Relaxed structures: Ga5Al3N8

The Al and Ga atoms of Ga5Al3N8 were arranged in different patterns on the sites that they share. All patterns used one cell of 16 atoms with 8 of these sites, and the atoms and the lattice relaxed.

Ga5Al3N8 (Cm), Cm order with 50% unlike pairs, relaxed in PBEsol (VASP):
{"group": "Cm", "cell": {"a": 10.238, "b": 6.309, "c": 7.487, "beta": 133.13}, "sites": [["Al", "2a", 0.4182, 0.5, 0.8336], ["Al", "4b", 0.1678, 0.25, 0.3331], ["Ga", "2a", 0.3333, 0, 0.168], ["Ga", "2a", 0.3348, 0.5, 0.167], ["Ga", "2a", 0.4174, 0, 0.8338], ["Ga", "4b", 0.0832, 0.2507, 0.6658], ["N", "2a", 0.141, 0, 0.1671], ["N", "2a", 0.1468, 0.5, 0.1731], ["N", "2a", 0.2276, 0, 0.8338], ["N", "2a", 0.2321, 0.5, 0.8333], ["N", "4b", 0.391, 0.2544, 0.6633], ["N", "4b", 0.4823, 0.2495, 0.333]]}

Ga5Al3N8 (Cm), Cm order with 58% unlike pairs, relaxed in PBEsol (VASP):
{"group": "Cm", "cell": {"a": 10.239, "b": 6.311, "c": 7.482, "beta": 133.14}, "sites": [["Al", "2a", 0.3369, 0, 0.6652], ["Al", "2a", 0.4196, 0, 0.3326], ["Al", "2a", 0.4223, 0.5, 0.3334], ["Ga", "2a", 0.3363, 0.5, 0.6651], ["Ga", "4b", 0.0878, 0.2503, 0.1679], ["Ga", "4b", 0.1703, 0.2494, 0.8326], ["N", "2a", 0.1435, 0.5, 0.6595], ["N", "2a", 0.1485, 0, 0.66], ["N", "2a", 0.2369, 0.5, 0.333], ["N", "2a", 0.2372, 0, 0.339], ["N", "4b", 0.3989, 0.2495, 0.1729], ["N", "4b", 0.4782, 0.2456, 0.8302]]}

Ga5Al3N8 (P1), relaxed in PBEsol (VASP):
16
Lattice="-3.5008 -3.1537 -3.7347 -3.4991 3.1531 -3.7358 7.4874 0.0021 -0.0005" pbc="T T T"
Al -0.21 0.004 -6.891
Ga -4.618 0.007 -6.255
N 1.085 0.008 -5.5
Al -2.204 -1.578 -5.007
Ga -2.197 1.581 -5.003
N -3.275 -0.025 -4.848
Ga 0.872 -1.566 -4.387
Ga 0.891 1.576 -4.375
N -0.912 -1.542 -3.603
N -0.875 1.549 -3.571
Ga 3.308 0.003 -3.131
N 2.22 -1.597 -2.976
N 2.217 1.606 -2.934
Al -1.104 -0.001 -2.513
N 4.663 0.002 -1.732
N 0.191 0.031 -1.107
